Crystal record: TaTiNi10 (C2/m)

TaTiNi10 was built from TaNi5 (Cmmm) by replacing 50% of the Ta by Ti in an ordered pattern.

Method
Structure relaxed by r2SCAN in a DFT program. Relaxed separately: the hybrid HSE06 and PBEsol.

Computing times, on virtual CPUs of a shared AMD EPYC server
Method | k-points | One run
r2SCAN | 6×6×6 | 1.8 min on 1 CPU
PBEsol | 6×6×6 | 84 s on 1 CPU
r2SCAN (second run) | 6×6×6 | 79 s on 1 CPU
HSE06 | 6×6×6 | 75 s on 8 CPUs
One run is the wall time to compute the 12-atom cell from scratch, at fixed geometry with those k-points, plus any analysis of its bands, orbitals and charges, which differs between methods.

The properties listed below are for a state with no moment on Ni. HSE06 tends to make a metal's bands too wide and its moments too large, so a GGA is often nearer to measurement. The density of states is a broadened average over interpolated bands, and can be 20% or more from the value at the Fermi level itself.

Structure
The crystal is monoclinic (C2/m). Its primitive cell in extended XYZ format, in Å:
12
Lattice="3.5671 0.0004 3.5911 -3.5671 -0.0004 3.5911 1.783 -5.2863 0" pbc="T T T"
Ni 1.784 0 1.796
Ni -1.784 0 1.796
Ni -1.798 -1.763 3.591
Ni 1.797 -1.772 3.591
Ni -0.014 -3.514 3.591
Ni 3.581 -3.523 3.591
Ni 1.783 -3.481 1.788
Ni 1.783 -3.481 5.394
Ni 0 -1.806 5.394
Ni 0 -1.806 1.788
Ti 0 0 0
Ta 0 0 3.591

Stability
At 0 K, PBEsol finds no imaginary vibration at the zone centre.

Properties
Formation energy (eV/atom): r2SCAN gives −0.230, HSE06 gives −0.150, PBEsol gives −0.286
Volume per atom (Å³): r2SCAN gives 11.29, HSE06 gives 11.28, PBEsol gives 11.19
Bulk modulus (GPa): r2SCAN gives 225, PBEsol gives 229
Density of states within 0.4 eV of E_F (states/eV per atom): r2SCAN gives 0.98, HSE06 gives 0.51, PBEsol gives 1.02
Shear modulus (GPa): r2SCAN gives 94, PBEsol gives 97

It has no band gap in r2SCAN, and the states at the Fermi level are mainly Ni d. It has none in HSE06 either. The machine-learned potential SevenNet-0 disagrees on the shear modulus, giving 69 GPa.